Cubic Tm6Co6Sb17 from first principles

The starting structure is that of Ce6Ni6P17 (I-43m), with Ce replaced by Tm, Ni replaced by Co, and P replaced by Sb.

Method
VASP relaxed the atoms and the lattice in PBE, with PBE PAW potentials (Co, Sb, Tm_3), a 520 eV cutoff, Gaussian smearing of 0.1 eV and 4×4×4 k-points along the computed cell's own vectors. The spins are collinear and spin–orbit coupling is left out, so no moment has an orbital part. An atom's moment is the part within a sphere round it, so the atoms' moments needn't add up to the cell's.

Computing times, on virtual CPUs of a shared server
Method | k-points | Work | Runs | Total CPU time
PBE (VASP) | 4×4×4 | 1 cell of 29 atoms, relaxed | 5 | 5.9 h
A total includes any relaxation, mostly from another method's geometry, and further runs for band edges, spin states, other properties or references, whose cells and meshes can differ.

A machine-learned potential finds that the relaxed structure, once disturbed, distorts and gains about 11 meV per atom or more. The atoms moved far, or the cell changed much in shape, as it relaxed. So its bonds may not be those of the starting structure. The 4f electrons of Tm are frozen in the core, as in Tm³⁺, so no computed moment includes theirs. By Hund's rules the free ion has 7 μB, from spin and orbit together, and a crystal's field can lower that. The PBE formation energy is against the pure elements, each relaxed by the same method, and has no fitted corrections. In a test on known compounds, such values lay typically 0.05 eV per atom from measured enthalpies, and over 0.18 in one case of ten. It doesn't show whether the crystal is stable against other compounds.

Structure
The crystal is cubic, I-43m (No. 217), with a = 11.124 Å. These and the sites are of the conventional cell, and the computed one has 29 atoms.

Element | Site | Position | Spin moment in PBE, without the 4f electrons of Tm (μB)
Co | 12d | 0, 1/4, 1/2 | 0.00
Sb | 24g | 0.0688, 0.2943, 0.2943 | 0.00
Sb | 8c | 0.3435, 0.3435, 0.3435 | 0.00
Sb | 2a | 0, 0, 0 | 0.00
Tm | 12e | 0, 0, 0.3455 | 0.00

Results
Property | Method and value
Net spin moment of the 29-atom cell, without the 4f electrons of Tm | PBE gives 0.00 μB
Formation energy | PBE gives −0.244 eV/atom
Volume | PBE gives 23.73 Å³ per atom

In PBE the state given has no atom with a moment of 0.1 μB or more, and no gap or one of under 0.1 eV. Its spins started with sizes of 2.5 μB on Co. The crystal was first relaxed from a start with parallel spins, and two other patterns of signs were then tried at that geometry. Both ended with much the same moments as the first. An order that wasn't tried may lie lower. The relaxation kept the symmetry of the atoms and their starting spins. Any distortions of under 0.02 Å were then averaged out.